Relaxed structures: SrMgPd2Hg

In SrMgPd2Hg, a fraction x of the Sr atoms was replaced by La. Every composition used one cell of 15 atoms with 3 of these sites, and the atoms and the lattice relaxed.

SrMgPd2Hg (F222), relaxed in r2SCAN:
{"group": "F222", "cell": {"a": 6.03, "b": 6.035, "c": 12.251}, "sites": [["Hg", "4d", 0.25, 0.25, 0.75], ["Mg", "4c", 0.25, 0.25, 0.25], ["Pd", "8g", 0, 0, 0.3918], ["Sr", "4a", 0, 0, 0]]}

SrMgPd2Hg (F222), relaxed in PBEsol:
{"group": "F222", "cell": {"a": 5.969, "b": 5.975, "c": 12.195}, "sites": [["Hg", "4d", 0.25, 0.25, 0.75], ["Mg", "4c", 0.25, 0.25, 0.25], ["Pd", "8g", 0, 0, 0.3924], ["Sr", "4a", 0, 0, 0]]}

Sr2LaMg3Pd6Hg3 (F222), relaxed in PBEsol:
{"group": "F222", "cell": {"a": 5.865, "b": 12.506, "c": 17.558}, "sites": [["Hg", "4c", 0.25, 0.25, 0.25], ["Hg", "8h", 0.25, 0.25, 0.5825], ["La", "4a", 0, 0, 0], ["Mg", "4d", 0.25, 0.25, 0.75], ["Mg", "8h", 0.25, 0.25, 0.0834], ["Pd", "8f", 0, 0.1046, 0.5], ["Pd", "16k", 0.0016, 0.1055, 0.1629], ["Sr", "8g", 0, 0, 0.3325]]}

SrLa2Mg3Pd6Hg3 (F222), relaxed in PBEsol:
{"group": "F222", "cell": {"a": 5.772, "b": 12.725, "c": 17.322}, "sites": [["Hg", "4d", 0.25, 0.25, 0.75], ["Hg", "8h", 0.25, 0.25, 0.0841], ["La", "8g", 0, 0, 0.1659], ["Mg", "4c", 0.25, 0.25, 0.25], ["Mg", "8h", 0.25, 0.25, 0.5833], ["Pd", "8f", 0, 0.1044, 0], ["Pd", "16k", 0.0022, 0.1033, 0.3295], ["Sr", "4b", 0, 0, 0.5]]}

LaMgPd2Hg (F222), relaxed in r2SCAN:
{"group": "F222", "cell": {"a": 5.775, "b": 5.786, "c": 12.94}, "sites": [["Hg", "4c", 0.25, 0.25, 0.25], ["La", "4a", 0, 0, 0], ["Mg", "4d", 0.25, 0.25, 0.75], ["Pd", "8g", 0, 0, 0.3967]]}

LaMgPd2Hg (F222), relaxed in PBEsol:
{"group": "F222", "cell": {"a": 5.701, "b": 5.711, "c": 12.896}, "sites": [["Hg", "4c", 0.25, 0.25, 0.25], ["La", "4a", 0, 0, 0], ["Mg", "4d", 0.25, 0.25, 0.75], ["Pd", "8g", 0, 0, 0.3976]]}
